Relaxed structures: LiRhSe2

Hydrostatic pressure was applied to LiRhSe2. The atoms and the lattice relaxed at each pressure.

LiRhSe2 (P-3m1), relaxed in HSE06 (VASP):
{"group": "P-3m1", "cell": {"a": 3.731, "c": 5.918}, "sites": [["Li", "1a", 0, 0, 0], ["Rh", "1b", 0, 0, 0.5], ["Se", "2d", "1/3", "2/3", 0.2858]]}

LiRhSe2 (P-3m1), relaxed in PBEsol (Quantum ESPRESSO):
{"group": "P-3m1", "cell": {"a": 3.76, "c": 5.708}, "sites": [["Li", "1a", 0, 0, 0], ["Rh", "1b", 0, 0, 0.5], ["Se", "2d", "1/3", "2/3", 0.2844]]}

LiRhSe2 (P-3m1), relaxed in WC (ABINIT):
{"group": "P-3m1", "cell": {"a": 3.769, "c": 5.743}, "sites": [["Li", "1a", 0, 0, 0], ["Rh", "1b", 0, 0, 0.5], ["Se", "2d", "1/3", "2/3", 0.2844]]}

LiRhSe2 (P-3m1), relaxed in r2SCAN+rVV10 (VASP):
{"group": "P-3m1", "cell": {"a": 3.749, "c": 5.843}, "sites": [["Li", "1a", 0, 0, 0], ["Rh", "1b", 0, 0, 0.5], ["Se", "2d", "1/3", "2/3", 0.2814]]}

LiRhSe2 (P-3m1), at 4 GPa, relaxed in HSE06 (VASP):
{"group": "P-3m1", "cell": {"a": 3.695, "c": 5.685}, "sites": [["Li", "1a", 0, 0, 0], ["Rh", "1b", 0, 0, 0.5], ["Se", "2d", "1/3", "2/3", 0.2773]]}

LiRhSe2 (P-3m1), at 4 GPa, relaxed in PBEsol (Quantum ESPRESSO):
{"group": "P-3m1", "cell": {"a": 3.727, "c": 5.467}, "sites": [["Li", "1a", 0, 0, 0], ["Rh", "1b", 0, 0, 0.5], ["Se", "2d", "1/3", "2/3", 0.2745]]}

LiRhSe2 (P-3m1), at 4 GPa, relaxed in r2SCAN (VASP):
{"group": "P-3m1", "cell": {"a": 3.72, "c": 5.663}, "sites": [["Li", "1a", 0, 0, 0], ["Rh", "1b", 0, 0, 0.5], ["Se", "2d", "1/3", "2/3", 0.275]]}

LiRhSe2 (P-3m1), at 4 GPa, relaxed in WC (ABINIT):
{"group": "P-3m1", "cell": {"a": 3.735, "c": 5.498}, "sites": [["Li", "1a", 0, 0, 0], ["Rh", "1b", 0, 0, 0.5], ["Se", "2d", "1/3", "2/3", 0.2743]]}

LiRhSe2 (P-3m1), at 4 GPa, relaxed in r2SCAN+rVV10 (VASP):
{"group": "P-3m1", "cell": {"a": 3.715, "c": 5.622}, "sites": [["Li", "1a", 0, 0, 0], ["Rh", "1b", 0, 0, 0.5], ["Se", "2d", "1/3", "2/3", 0.2732]]}

LiRhSe2 (P-3m1), at 8 GPa, relaxed in HSE06 (VASP):
{"group": "P-3m1", "cell": {"a": 3.669, "c": 5.501}, "sites": [["Li", "1a", 0, 0, 0], ["Rh", "1b", 0, 0, 0.5], ["Se", "2d", "1/3", "2/3", 0.2704]]}

LiRhSe2 (P-3m1), at 8 GPa, relaxed in PBEsol (Quantum ESPRESSO):
{"group": "P-3m1", "cell": {"a": 3.7, "c": 5.29}, "sites": [["Li", "1a", 0, 0, 0], ["Rh", "1b", 0, 0, 0.5], ["Se", "2d", "1/3", "2/3", 0.2668]]}

LiRhSe2 (P-3m1), at 8 GPa, relaxed in r2SCAN (VASP):
{"group": "P-3m1", "cell": {"a": 3.691, "c": 5.492}, "sites": [["Li", "1a", 0, 0, 0], ["Rh", "1b", 0, 0, 0.5], ["Se", "2d", "1/3", "2/3", 0.2686]]}

LiRhSe2 (P-3m1), at 8 GPa, relaxed in WC (ABINIT):
{"group": "P-3m1", "cell": {"a": 3.707, "c": 5.316}, "sites": [["Li", "1a", 0, 0, 0], ["Rh", "1b", 0, 0, 0.5], ["Se", "2d", "1/3", "2/3", 0.2665]]}

LiRhSe2 (P-3m1), at 8 GPa, relaxed in r2SCAN+rVV10 (VASP):
{"group": "P-3m1", "cell": {"a": 3.688, "c": 5.453}, "sites": [["Li", "1a", 0, 0, 0], ["Rh", "1b", 0, 0, 0.5], ["Se", "2d", "1/3", "2/3", 0.2669]]}

LiRhSe2 (P-3m1), at 16 GPa, relaxed in HSE06 (VASP):
{"group": "P-3m1", "cell": {"a": 3.629, "c": 5.226}, "sites": [["Li", "1a", 0, 0, 0], ["Rh", "1b", 0, 0, 0.5], ["Se", "2d", "1/3", "2/3", 0.2599]]}

LiRhSe2 (P-3m1), at 16 GPa, relaxed in PBEsol (Quantum ESPRESSO):
{"group": "P-3m1", "cell": {"a": 3.656, "c": 5.037}, "sites": [["Li", "1a", 0, 0, 0], ["Rh", "1b", 0, 0, 0.5], ["Se", "2d", "1/3", "2/3", 0.2551]]}

LiRhSe2 (P-3m1), at 16 GPa, relaxed in r2SCAN (VASP):
{"group": "P-3m1", "cell": {"a": 3.647, "c": 5.225}, "sites": [["Li", "1a", 0, 0, 0], ["Rh", "1b", 0, 0, 0.5], ["Se", "2d", "1/3", "2/3", 0.2582]]}

LiRhSe2 (P-3m1), at 16 GPa, relaxed in WC (ABINIT):
{"group": "P-3m1", "cell": {"a": 3.664, "c": 5.062}, "sites": [["Li", "1a", 0, 0, 0], ["Rh", "1b", 0, 0, 0.5], ["Se", "2d", "1/3", "2/3", 0.255]]}

LiRhSe2 (P-3m1), at 16 GPa, relaxed in r2SCAN+rVV10 (VASP):
{"group": "P-3m1", "cell": {"a": 3.646, "c": 5.203}, "sites": [["Li", "1a", 0, 0, 0], ["Rh", "1b", 0, 0, 0.5], ["Se", "2d", "1/3", "2/3", 0.2572]]}
